Relaxed structures: HfTiAg

Films of HfTiAg with (100) faces were cut to different thicknesses. Each has the bulk's composition, and bare surfaces. The in-plane lattice was held at the bulk's, and all atoms relaxed.

The (100) surface of HfTiAg (I4mm), 4.6 Å film, relaxed in PBEsol (VASP):
9
Lattice="11.582 0 0 0 3.0703 0 0 0 16.0704" pbc="T T F"
Ag 5.608 1.535 6.255
Hf 2.228 1.535 6.62
Ti 9.533 1.535 6.826
Ag 0.09 0 8.035
Ti 4.125 0 8.035
Hf 7.375 0 8.035
Ti 9.533 1.535 9.245
Hf 2.228 1.535 9.45
Ag 5.608 1.535 9.815

The (100) surface of HfTiAg (I4mm), 6.1 Å film, relaxed in PBEsol (VASP):
12
Lattice="11.582 0 0 0 3.0703 0 0 0 17.6055" pbc="T T F"
Hf 2.562 1.535 6.544
Ag 5.637 1.535 6.642
Ti 9.219 1.535 6.639
Ag 0.036 0 7.252
Hf 7.483 0 8.264
Ti 4.019 0 8.389
Ti 9.81 1.535 9.216
Hf 1.692 1.535 9.341
Ag 5.827 1.535 10.354
Ti 3.428 0 10.967
Ag 11.428 0 10.964
Hf 8.353 0 11.062

The (100) surface of HfTiAg (I4mm), 7.7 Å film, relaxed in PBEsol (VASP):
15
Lattice="11.582 0 0 0 3.0703 0 0 0 19.1407" pbc="T T F"
Hf 2.226 1.535 6.505
Ag 5.594 1.535 6.601
Ti 9.589 1.535 6.664
Ag 0.041 0 7.703
Hf 7.736 0 8.044
Ti 3.812 0 8.153
Hf 1.773 1.535 9.57
Ag 5.746 1.535 9.57
Ti 9.766 1.535 9.57
Ti 3.812 0 10.988
Hf 7.736 0 11.097
Ag 0.041 0 11.438
Ag 5.594 1.535 12.54
Ti 9.589 1.535 12.477
Hf 2.226 1.535 12.636
